Relaxed structures: InAl2N3

A uniaxial stress strained InAl2N3 along [0001]. Positive strain is tensile. Indices refer to the conventional cell of the ordered crystal (P3m1). The atoms and the rest of the lattice relaxed, so that the only stress is the imposed one.

InAl2N3 (P3m1), relaxed in PBEsol+D3(BJ) (SIESTA):
{"group": "P3m1", "cell": {"a": 3.22, "c": 8.002}, "sites": [["Al", "1b", "1/3", "2/3", 0.3461], ["Al", "1c", "2/3", "1/3", 0.6555], ["In", "1a", 0, 0, 0.004], ["N", "1a", 0, 0, 0.2751], ["N", "1b", "1/3", "2/3", 0.5819], ["N", "1c", "2/3", "1/3", 0.8874]]}

InAl2N3 (P3m1), -3% uniaxial strain along [0001], relaxed in r2SCAN (VASP):
{"group": "P3m1", "cell": {"a": 3.249, "c": 7.784}, "sites": [["Al", "1b", "1/3", "2/3", 0.3449], ["Al", "1c", "2/3", "1/3", 0.6547], ["In", "1a", 0, 0, 0.0009], ["N", "1a", 0, 0, 0.2764], ["N", "1b", "1/3", "2/3", 0.5836], ["N", "1c", "2/3", "1/3", 0.8896]]}

InAl2N3 (P3m1), -3% uniaxial strain along [0001], relaxed in PBEsol (Quantum ESPRESSO):
{"group": "P3m1", "cell": {"a": 3.25, "c": 7.771}, "sites": [["Al", "1b", "1/3", "2/3", 0.3438], ["Al", "1c", "2/3", "1/3", 0.6546], ["In", "1a", 0, 0, 0.0008], ["N", "1a", 0, 0, 0.2756], ["N", "1b", "1/3", "2/3", 0.5841], ["N", "1c", "2/3", "1/3", 0.8911]]}

InAl2N3 (P3m1), -3% uniaxial strain along [0001], relaxed in PBEsol+D3(BJ) (SIESTA):
{"group": "P3m1", "cell": {"a": 3.242, "c": 7.762}, "sites": [["Al", "1b", "1/3", "2/3", 0.3441], ["Al", "1c", "2/3", "1/3", 0.6534], ["In", "1a", 0, 0, 0.0014], ["N", "1a", 0, 0, 0.2772], ["N", "1b", "1/3", "2/3", 0.5842], ["N", "1c", "2/3", "1/3", 0.8897]]}

InAl2N3 (P3m1), -1.5% uniaxial strain along [0001], relaxed in r2SCAN (VASP):
{"group": "P3m1", "cell": {"a": 3.237, "c": 7.904}, "sites": [["Al", "1b", "1/3", "2/3", 0.3458], ["Al", "1c", "2/3", "1/3", 0.6557], ["In", "1a", 0, 0, 0.0021], ["N", "1a", 0, 0, 0.2754], ["N", "1b", "1/3", "2/3", 0.5825], ["N", "1c", "2/3", "1/3", 0.8884]]}

InAl2N3 (P3m1), -1.5% uniaxial strain along [0001], relaxed in PBEsol (Quantum ESPRESSO):
{"group": "P3m1", "cell": {"a": 3.238, "c": 7.891}, "sites": [["Al", "1b", "1/3", "2/3", 0.3448], ["Al", "1c", "2/3", "1/3", 0.6557], ["In", "1a", 0, 0, 0.0021], ["N", "1a", 0, 0, 0.2745], ["N", "1b", "1/3", "2/3", 0.5829], ["N", "1c", "2/3", "1/3", 0.8899]]}

InAl2N3 (P3m1), -1.5% uniaxial strain along [0001], relaxed in PBEsol+D3(BJ) (SIESTA):
{"group": "P3m1", "cell": {"a": 3.23, "c": 7.882}, "sites": [["Al", "1b", "1/3", "2/3", 0.3451], ["Al", "1c", "2/3", "1/3", 0.6545], ["In", "1a", 0, 0, 0.0028], ["N", "1a", 0, 0, 0.276], ["N", "1b", "1/3", "2/3", 0.583], ["N", "1c", "2/3", "1/3", 0.8885]]}

InAl2N3 (P3m1), +1.5% uniaxial strain along [0001], relaxed in r2SCAN (VASP):
{"group": "P3m1", "cell": {"a": 3.217, "c": 8.145}, "sites": [["Al", "1b", "1/3", "2/3", 0.3474], ["Al", "1c", "2/3", "1/3", 0.6573], ["In", "1a", 0, 0, 0.0039], ["N", "1a", 0, 0, 0.2741], ["N", "1b", "1/3", "2/3", 0.5808], ["N", "1c", "2/3", "1/3", 0.8865]]}

InAl2N3 (P3m1), +1.5% uniaxial strain along [0001], relaxed in PBEsol (Quantum ESPRESSO):
{"group": "P3m1", "cell": {"a": 3.218, "c": 8.132}, "sites": [["Al", "1b", "1/3", "2/3", 0.3465], ["Al", "1c", "2/3", "1/3", 0.6574], ["In", "1a", 0, 0, 0.0041], ["N", "1a", 0, 0, 0.273], ["N", "1b", "1/3", "2/3", 0.581], ["N", "1c", "2/3", "1/3", 0.888]]}

InAl2N3 (P3m1), +1.5% uniaxial strain along [0001], relaxed in PBEsol+D3(BJ) (SIESTA):
{"group": "P3m1", "cell": {"a": 3.21, "c": 8.122}, "sites": [["Al", "1b", "1/3", "2/3", 0.3469], ["Al", "1c", "2/3", "1/3", 0.6564], ["In", "1a", 0, 0, 0.0049], ["N", "1a", 0, 0, 0.2742], ["N", "1b", "1/3", "2/3", 0.581], ["N", "1c", "2/3", "1/3", 0.8865]]}

InAl2N3 (P3m1), +3% uniaxial strain along [0001], relaxed in r2SCAN (VASP):
{"group": "P3m1", "cell": {"a": 3.209, "c": 8.265}, "sites": [["Al", "1b", "1/3", "2/3", 0.3481], ["Al", "1c", "2/3", "1/3", 0.6578], ["In", "1a", 0, 0, 0.0045], ["N", "1a", 0, 0, 0.2737], ["N", "1b", "1/3", "2/3", 0.5802], ["N", "1c", "2/3", "1/3", 0.8857]]}

InAl2N3 (P3m1), +3% uniaxial strain along [0001], relaxed in PBEsol (Quantum ESPRESSO):
{"group": "P3m1", "cell": {"a": 3.209, "c": 8.252}, "sites": [["Al", "1b", "1/3", "2/3", 0.3471], ["Al", "1c", "2/3", "1/3", 0.6581], ["In", "1a", 0, 0, 0.0048], ["N", "1a", 0, 0, 0.2724], ["N", "1b", "1/3", "2/3", 0.5803], ["N", "1c", "2/3", "1/3", 0.8872]]}

InAl2N3 (P3m1), +3% uniaxial strain along [0001], relaxed in PBEsol+D3(BJ) (SIESTA):
{"group": "P3m1", "cell": {"a": 3.201, "c": 8.242}, "sites": [["Al", "1b", "1/3", "2/3", 0.3477], ["Al", "1c", "2/3", "1/3", 0.6572], ["In", "1a", 0, 0, 0.0057], ["N", "1a", 0, 0, 0.2735], ["N", "1b", "1/3", "2/3", 0.5802], ["N", "1c", "2/3", "1/3", 0.8857]]}

InAl2N3 (P3m1), +3% uniaxial strain along [0001], other dimensions held, relaxed in r2SCAN (VASP):
{"group": "P3m1", "cell": {"a": 3.227, "c": 8.265}, "sites": [["Al", "1b", "1/3", "2/3", 0.3479], ["Al", "1c", "2/3", "1/3", 0.6578], ["In", "1a", 0, 0, 0.0039], ["N", "1a", 0, 0, 0.2739], ["N", "1b", "1/3", "2/3", 0.5804], ["N", "1c", "2/3", "1/3", 0.8861]]}

InAl2N3 (P3m1), +3% uniaxial strain along [0001], other dimensions held, relaxed in PBEsol (Quantum ESPRESSO):
{"group": "P3m1", "cell": {"a": 3.227, "c": 8.252}, "sites": [["Al", "1b", "1/3", "2/3", 0.3469], ["Al", "1c", "2/3", "1/3", 0.658], ["In", "1a", 0, 0, 0.0041], ["N", "1a", 0, 0, 0.2726], ["N", "1b", "1/3", "2/3", 0.5806], ["N", "1c", "2/3", "1/3", 0.8876]]}

InAl2N3 (P3m1), +3% uniaxial strain along [0001], other dimensions held, relaxed in PBEsol+D3(BJ) (SIESTA):
{"group": "P3m1", "cell": {"a": 3.22, "c": 8.242}, "sites": [["Al", "1b", "1/3", "2/3", 0.3475], ["Al", "1c", "2/3", "1/3", 0.6571], ["In", "1a", 0, 0, 0.005], ["N", "1a", 0, 0, 0.2737], ["N", "1b", "1/3", "2/3", 0.5805], ["N", "1c", "2/3", "1/3", 0.8862]]}
